Crystal record: WCu5 (Amm2)

This crystal was modelled from WIr5 (Amm2) by replacing Ir by Cu.

How was it computed?
VASP relaxed the cell in r2SCAN, with PBE PAW potentials (Cu, W_sv), a 500 eV cutoff, Gaussian smearing of 0.1 eV. A copy was also relaxed with the machine-learned potential PET-OMat-S.

Computing times, on virtual CPUs of a shared Intel Xeon server
Method | k-points | One run
r2SCAN (VASP) | 13×8×13 | not given
r2SCAN (GPAW) | 13×8×13 | 10 min on 8 CPUs
PET-OMat-S | n/a | under 1 s on 1 CPU
One run is the wall time to compute the 6-atom cell from scratch, at fixed geometry with those k-points, plus any analysis of its bands, orbitals and charges, which differs between methods.

The density of states is a broadened average over interpolated bands, and can be 20% or more from the value at the Fermi level itself.

Where are the atoms?
data_WCu5
_symmetry_space_group_name_H-M 'Amm2'
_symmetry_Int_Tables_number 38
_cell_length_a 4.249
_cell_length_b 2.518
_cell_length_c 13.912
_cell_angle_alpha 90
_cell_angle_beta 90
_cell_angle_gamma 90
loop_
_atom_site_label
_atom_site_fract_x
_atom_site_fract_y
_atom_site_fract_z
W1 0 0 0.9984
Cu1 0 0 0.67
Cu2 0 0 0.3288
Cu3 0.5 0 0.8869
Cu4 0.5 0 0.5643
Cu5 0.5 0 0.2261

What does the calculation predict?
Property | r2SCAN | PET-OMat-S
Formation energy (eV/atom) | 0.257 | 0.232
Volume per atom (Å³) | 12.40 | 12.70
Bulk modulus (GPa) | n/a | 160
Density of states at E_F (states/eV per atom) | 0.48 | n/a

It has no band gap in r2SCAN, and the states at the Fermi level are mainly Cu d and W d.

What is known of its stability?
At 0 K, PET-OMat-S finds no imaginary vibration in a supercell of 48 atoms. In r2SCAN it is unstable against its elements.